Relaxed structures: ZnSnSbBi

Films of ZnSnSbBi with (11-20) faces were cut to different thicknesses. Each has the bulk's composition, and bare surfaces. Indices refer to the conventional cell of the ordered crystal (R3m). The in-plane lattice was held at the bulk's, and all atoms relaxed.

The (11-20) surface of ZnSnSbBi (R3m), 4.5 Å film, relaxed in r2SCAN:
8
Lattice="7.8321 0.0158 0 -2.6577 7.4184 0 0 0 15.2657" pbc="T T F"
Bi 6.616 1.255 6.033
Sb 1.103 4.732 6.431
Sn 1.694 7.391 7.176
Zn -1.125 3.542 7.433
Zn -2.454 7.251 7.833
Sn 3.023 3.682 8.089
Sb 2.432 1.023 8.835
Bi 5.288 4.965 9.233

The (11-20) surface of ZnSnSbBi (R3m), 4.5 Å film, relaxed in PBEsol:
8
Lattice="7.7571 0 0 -2.6471 7.3888 0 0 0 15.2657" pbc="T T F"
Bi 6.552 1.278 6.02
Sb 1.082 4.676 6.437
Sn 1.682 7.331 7.172
Zn -1.139 3.54 7.464
Zn -2.463 7.234 7.802
Sn 3.006 3.636 8.094
Sb 2.405 0.982 8.829
Bi 5.228 4.972 9.246

The (11-20) surface of ZnSnSbBi (R3m), 6.8 Å film, relaxed in r2SCAN:
12
Lattice="7.8321 0.0158 0 -2.6577 7.4184 0 0 0 17.5315" pbc="T T F"
Bi 6.769 1.059 6.165
Sb 1.382 4.631 6.331
Zn -0.947 3.585 7.087
Sn 1.713 7.293 7.187
Zn 7.319 0.352 8.766
Sb 2.228 0.986 8.766
Sn 2.636 3.865 8.766
Bi 5.339 5.021 8.766
Sn 1.713 7.293 10.345
Zn -0.947 3.585 10.444
Sb 1.382 4.631 11.2
Bi 6.769 1.059 11.366

The (11-20) surface of ZnSnSbBi (R3m), 6.8 Å film, relaxed in PBEsol:
12
Lattice="7.7571 0 0 -2.6471 7.3888 0 0 0 17.5315" pbc="T T F"
Bi 6.713 1.097 6.16
Sb 1.388 4.566 6.337
Zn -0.918 3.587 7.187
Sn 1.727 7.209 7.244
Zn 7.127 0.458 8.766
Sb 2.146 0.883 8.766
Sn 2.593 3.759 8.766
Bi 5.244 5.067 8.766
Zn -0.918 3.587 10.345
Sn 1.727 7.209 10.287
Sb 1.388 4.566 11.194
Bi 6.713 1.097 11.372

The (11-20) surface of ZnSnSbBi (R3m), 9.1 Å film, relaxed in r2SCAN:
16
Lattice="7.8321 0.0158 0 -2.6577 7.4184 0 0 0 19.7972" pbc="T T F"
Bi 6.789 1.034 6.036
Sb 1.351 4.618 6.385
Sn 1.717 7.346 6.987
Zn -0.977 3.498 7.101
Zn 7.586 0.181 8.549
Sn 2.74 3.861 8.748
Sb 2.423 0.975 8.763
Bi 5.439 4.925 8.871
Bi 6.768 1.216 10.926
Sn 4.069 0.152 11.05
Sb 1.094 4.684 11.034
Zn 6.257 3.89 11.249
Zn -2.305 7.207 12.696
Sn 3.046 3.637 12.811
Sb 2.68 0.909 13.412
Bi 5.46 4.743 13.761

The (11-20) surface of ZnSnSbBi (R3m), 9.1 Å film, relaxed in PBEsol:
16
Lattice="7.7571 0 0 -2.6471 7.3888 0 0 0 19.7972" pbc="T T F"
Bi 6.721 1.037 6.024
Sb 1.344 4.586 6.409
Sn 1.698 7.298 7.046
Zn -0.961 3.479 7.146
Zn 7.471 0.169 8.507
Sb 2.361 0.948 8.781
Sn 2.714 3.828 8.775
Bi 5.408 4.915 8.906
Bi 6.731 1.221 10.891
Sn 4.037 0.134 11.022
Sb 1.038 4.643 11.016
Zn 6.148 3.864 11.29
Zn -2.285 7.174 12.652
Sn 3.021 3.604 12.751
Sb 2.668 0.891 13.388
Bi 5.397 4.731 13.774
